Magnetic moments of Eu2Ag5Al5 (Pmmm)

The starting structure is Materials Project mp-1225828.

Method
VASP relaxed the atoms and the lattice in PBE+U, with PBE PAW potentials (Al, Ag, Eu), a 520 eV cutoff, Gaussian smearing of 0.1 eV, U = 6 eV on Eu f and 4×4×3 k-points along the computed cell's own vectors. The spins are collinear and spin–orbit coupling is left out, so no moment has an orbital part. An atom's moment is the part within a sphere round it, so the atoms' moments needn't add up to the cell's. In a test, a search of spin orders like the one below ended with antiparallel spins for three in four known antiferromagnets, and with parallel ones for seven in eight ferromagnets.

Computing times, on virtual CPUs of a shared Intel Xeon server
Method | k-points | Work | Runs | Total CPU time
PBE+U (VASP) | 4×4×3 | 1 cell of 24 atoms, relaxed | 9 | 49 h
A total includes any relaxation, mostly from another method's geometry, and further runs for band edges, spin states, other properties or references, whose cells and meshes can differ.

The PBE+U formation energy is against the pure elements, each relaxed by the same method, and has no fitted corrections. In a test on known compounds, such values lay typically 0.05 eV per atom from measured enthalpies, and over 0.18 in one case of ten. It doesn't show whether the crystal is stable against other compounds.

Structure
The crystal is orthorhombic (Pmmm). Its 24-atom cell in extended XYZ format, in Å:
24
Lattice="-4.4747 -5.543 0 -4.4747 5.543 0 0 0 -9.9281" pbc="T T T"
Al -6.712 0 0
Al -2.237 -1.372 -7.427
Al -6.712 1.372 -2.501
Al -6.712 1.372 -7.427
Al -2.237 -1.372 -2.501
Al -2.237 0 0
Al -6.712 -1.372 -7.427
Al -2.237 1.372 -2.501
Al -2.237 1.372 -7.427
Al -6.712 -1.372 -2.501
Ag -4.475 -2.771 -6.755
Ag 0 0 -1.658
Ag 0 0 -8.27
Ag -4.475 -2.771 -3.173
Ag -2.237 -2.771 -4.964
Ag -4.475 2.771 -6.755
Ag -4.475 0 -1.658
Ag -4.475 0 -8.27
Ag -4.475 2.771 -3.173
Ag -2.237 2.771 -4.964
Eu -4.475 -2.771 0
Eu 0 0 -4.964
Eu -4.475 2.771 0
Eu -4.475 0 -4.964

Spin moments in μB, in the same order of atoms:
PBE+U: 0.00 0.00 0.00 0.00 0.00 0.00 0.00 0.00 0.00 0.00 0.00 0.00 0.00 0.00 0.00 0.00 0.00 0.00 0.00 0.00 6.72 6.73 −6.72 −6.73

Results
Property | Method and value
Net spin moment of the 24-atom cell | PBE+U gives 0.00 μB
Formation energy | PBE+U gives −0.288 eV/atom
Volume | PBE+U gives 20.52 Å³ per atom

In PBE+U the state given has antiparallel spins that cancel, and no gap or one of under 0.1 eV. Its spins started with sizes of 7 μB on Eu. The cell was doubled to hold this order. The crystal was first relaxed from a start with parallel spins, and two other patterns of signs were then tried at that geometry. The lower lay 3 meV per atom of Eu below the first state, so it was relaxed in its turn and is the one given. The first had parallel spins, with a net moment of 28.54 μB for this cell. So small a difference leaves the true order open. The relaxation kept the symmetry of the atoms and their starting spins. Any distortions of under 0.02 Å were then averaged out.